Crystal record: Mg2La3In4 (C2/m)

The starting structure is a calculated one from the Alexandria database (agm005615142).

How was it computed?
r2SCAN: meta-GGA DFT (our DFT code), gave the structure
HSE06: hybrid DFT (our DFT code), at the r2SCAN geometry
PBEsol: plane-wave DFT (our DFT code), relaxed for itself

Computing times, on virtual CPUs of a shared AMD EPYC server
Method | k-points | One run
r2SCAN (our DFT code) | 7×7×4 | 1.7 min on 1 CPU
r2SCAN (VASP) | 7×7×4 | not given
PBEsol (our DFT code) | 7×7×4 | 69 s on 1 CPU
v2-sregTM (VASP) | 7×7×4 | not given
r2SCAN+SOC (our DFT code) | 7×7×4 | 1.8 min on 2 CPUs
HSE06 (our DFT code) | 7×7×4 | 61 s on 8 CPUs
One run is the wall time to compute the 9-atom cell from scratch, at fixed geometry with those k-points, plus any analysis of its bands, orbitals and charges, which differs between methods.

HSE06 tends to make a metal's bands too wide and its moments too large, so a GGA is often nearer to measurement. The density of states is a broadened average over interpolated bands, and can be 20% or more from the value at the Fermi level itself.

Where are the atoms?
{"space_group": "C2/m (No. 12)", "abc_angstrom": [11.782, 4.979, 9.541], "angles": [90, 112.32, 90], "sites": [["Mg", "4i", 0.6104, 0, 0.2796], ["In", "4i", 0.076, 0, 0.4107], ["In", "4i", 0.6954, 0, 0.0306], ["La", "2a", 0, 0, 0], ["La", "4i", 0.3333, 0, 0.3315]]}

What does the calculation predict?
Property | Method and value
Formation energy (eV/atom) | r2SCAN gives −0.568, PBEsol gives −0.466
Volume per atom (Å³) | r2SCAN gives 28.77, PBEsol gives 27.42
Bulk modulus (GPa) | PBEsol gives 49
Density of states at E_F (states/eV per atom) | r2SCAN gives 0.56, HSE06 gives 0.47, PBEsol gives 0.73
Shear modulus (GPa) | PBEsol gives 34
Debye temperature from elasticity (K) | PBEsol gives 254

It has no band gap in r2SCAN, and the states at the Fermi level are mainly La d and In p. It has none in HSE06 either.

What is known of its stability?
At 0 K, PBEsol finds no imaginary vibration at the zone centre.